Relaxed structures: Ge5Si

In Ge5Si, every Si atom was replaced by C or Sn. Each began in the structure of Ge5Si, and the atoms and the lattice relaxed within its symmetry.

Ge5Si (I-4m2), relaxed in LDA (GPAW):
{"group": "I-4m2", "cell": {"a": 3.955, "c": 16.754}, "sites": [["Ge", "2d", 0, 0.5, 0.75], ["Ge", "4e", 0, 0, 0.3344], ["Ge", "4f", 0, 0.5, 0.0809], ["Si", "2a", 0, 0, 0]]}

Ge5C (I-4m2), relaxed in LDA (GPAW):
{"group": "I-4m2", "cell": {"a": 3.713, "c": 16.004}, "sites": [["C", "2a", 0, 0, 0], ["Ge", "2d", 0, 0.5, 0.75], ["Ge", "4e", 0, 0, 0.3422], ["Ge", "4f", 0, 0.5, 0.0647]]}

Ge5Sn (I-4m2), relaxed in LDA (GPAW):
{"group": "I-4m2", "cell": {"a": 4.078, "c": 17.359}, "sites": [["Ge", "2d", 0, 0.5, 0.75], ["Ge", "4e", 0, 0, 0.3297], ["Ge", "4f", 0, 0.5, 0.0911], ["Sn", "2a", 0, 0, 0]]}
